Monoclinic Ba4Se3SI4 from first principles

This crystal was derived from BaSI (C2/m) by replacing 75% of the S by Se in an ordered pattern.

Structure relaxed by HSE06 in our DFT code. Also run on that structure: G0W0@PBEsol (VASP). Relaxed separately: r2SCAN (our DFT code).

Computing times, on virtual CPUs of a shared AMD EPYC server
Method | k-points | One run
HSE06 (our DFT code) | 3×3×3 | 3.3 min on 2 CPUs
r2SCAN (our DFT code) | 4×4×4 | 2 min on 2 CPUs
G0W0@PBEsol (VASP) | 2×2×2 | not given
evGW@r2SCAN (VASP) | 2×2×2 | not given
One run is the wall time to compute the 12-atom cell from scratch, at fixed geometry with those k-points, plus any analysis of its bands, orbitals and charges, which differs between methods. Semilocal runs correct the energies, forces and stresses of HSE06 (our DFT code) for a coarse k-mesh, and a single run's time leaves them out.

The G0W0@PBEsol gap is rough, as its basis and k-mesh aren't fully converged. Spin-orbit coupling is left out of the properties listed below, though the crystal holds I. The formation energy's elemental references include the I2 molecule and the S8 molecule. The HSE06 k-mesh is coarse, which can put its gap about 0.05 eV off.

The crystal is monoclinic (C2). Its primitive cell in POSCAR format:
Ba4Se3SI4
1.0
0 6.2842 0
-8.3308 0 -0.063
3.3658 3.1421 9.0744
Se S I Ba
3 1 4 4
Direct
0.8096 0.5 0
0.3248 0 0
0.187 0.5 0
0.6817 0 0
0.8201 0.9758 0.3684
0.3102 0.4768 0.3692
0.6793 0.5232 0.6308
0.1885 0.0242 0.6316
0.6186 0.1763 0.7746
0.1056 0.6844 0.7758
0.8815 0.3156 0.2242
0.3931 0.8237 0.2254

At 0 K, HSE06 finds no imaginary vibration at the zone centre. Its HSE06 energy of mixing from BaSI and BaSeI in the C2/m structure is +5 meV/atom.

Property | Method and value
Band gap (eV) | HSE06 gives 1.78, G0W0@PBEsol gives 2.35, r2SCAN gives 1.02
Formation energy (eV/atom) | HSE06 gives −1.816, r2SCAN gives −1.917
Volume per atom (Å³) | HSE06 gives 39.48, r2SCAN gives 39.19
Harmonic-mean hole mass (m_e) | r2SCAN gives 1.08

In HSE06 the gap is indirect. evGW@r2SCAN tends to overestimate gaps. The self-consistent evGW@r2SCAN in the program VASP gives a band gap of 3.05 eV.